Relaxed structures: In2AlPAs2

One point defect at a time was put into In2AlPAs2: Al vacancy; As-on-Al antisite; Al interstitial. The perfect cell has 30 atoms. Its lattice was held, and the atoms relaxed.

In2AlPAs2 (Cm), relaxed in PBEsol:
{"group": "Cm", "cell": {"a": 7.18, "b": 12.477, "c": 4.143, "beta": 125.24}, "sites": [["Al", "2a", 0.2603, 0.5, 0.2606], ["As", "4b", 0.0144, 0.3413, 0.0142], ["In", "4b", 0.2439, 0.1603, 0.2438], ["P", "2a", 0.4731, 0.5, 0.9734]]}

A neutral Al vacancy in In2AlPAs2 (Cm), 30-atom cell, relaxed in PBEsol:
29
Lattice="6.2149 6.2385 2.9323 6.2149 -6.2385 2.9323 8.2865 0 -5.8645" pbc="T T T"
As 10.369 -1.983 -2.878
As 14.502 -1.977 -2.863
As 10.369 1.983 -2.878
As 14.502 1.977 -2.863
In 10.334 -4.294 -1.597
In 14.504 -4.279 -1.581
In 10.334 4.294 -1.597
In 14.504 4.279 -1.581
Al 2.102 0 -1.358
Al 6.232 0 -1.423
Al 10.355 0 -1.407
Al 14.457 0 -1.363
P 16.579 0 -0.295
P 4.192 0 -0.137
P 8.296 0 -0.145
P 12.388 0 -0.1
As 8.295 -4.25 0.087
As 12.409 -4.245 0.051
As 8.295 4.25 0.087
As 12.409 4.245 0.051
In 4.159 -2.113 1.36
In 4.159 2.113 1.36
In 8.39 -1.99 1.492
In 12.331 -2.016 1.507
In 8.39 1.99 1.492
In 12.331 2.016 1.507
As 10.358 -1.656 3.245
As 10.358 1.656 3.245
P 12.409 0 5.589

A neutral As-on-Al antisite in In2AlPAs2 (Cm), 30-atom cell, relaxed in PBEsol:
30
Lattice="6.2149 6.2385 2.9323 6.2149 -6.2385 2.9323 8.2865 0 -5.8645" pbc="T T T"
As 10.36 -1.985 -2.846
As 14.483 -1.978 -2.83
As 10.36 1.985 -2.846
As 14.483 1.978 -2.83
In 14.534 -4.254 -1.526
In 10.325 -4.245 -1.518
In 10.325 4.245 -1.518
In 14.534 4.254 -1.526
Al 2.227 0 -1.406
Al 6.256 0 -1.442
Al 10.315 0 -1.416
Al 14.338 0 -1.39
P 0.243 0 -0.163
P 8.277 0 -0.167
P 4.248 0 -0.148
P 12.324 0 -0.135
P 16.318 0 -0.14
As 12.434 -4.268 0.038
As 12.434 4.268 0.038
As 8.299 -4.238 0.114
As 8.299 4.238 0.114
In 4.144 -2.01 1.442
In 8.25 -1.97 1.44
In 12.47 -2.011 1.416
In 4.144 2.01 1.442
In 8.25 1.97 1.44
In 12.47 2.011 1.416
As 10.366 -1.963 2.991
As 10.366 1.963 2.991
As 10.369 0 4.57

A neutral Al interstitial in In2AlPAs2 (Cm), 30-atom cell, relaxed in PBEsol:
31
Lattice="6.2149 6.2385 2.9323 6.2149 -6.2385 2.9323 8.2865 0 -5.8645" pbc="T T T"
As 14.496 -1.995 -2.799
As 10.32 -1.934 -2.787
As 10.32 1.934 -2.787
As 14.496 1.995 -2.799
In 14.504 -4.271 -1.488
In 10.39 -4.226 -1.547
In 10.39 4.226 -1.547
In 14.504 4.271 -1.488
Al 2.031 0 -1.386
Al 6.044 0 -1.367
Al 14.681 0 -1.398
Al 10.341 0 -1.282
P 8.115 0 -0.172
P 12.59 0 -0.231
P 16.7 0 -0.169
P 4.036 0 -0.111
As 8.332 -4.308 0.055
As 12.418 -4.309 0.068
As 8.332 4.308 0.055
As 12.418 4.309 0.068
In 8.163 -2.081 1.384
In 12.544 -2.055 1.353
Al 10.354 0 1.372
In 8.163 2.081 1.384
In 12.544 2.055 1.353
In 4.11 -1.94 1.52
In 4.11 1.94 1.52
As 10.369 -2.03 2.972
As 10.369 2.03 2.972
Al 10.416 0 4.425
P 12.428 0 5.695
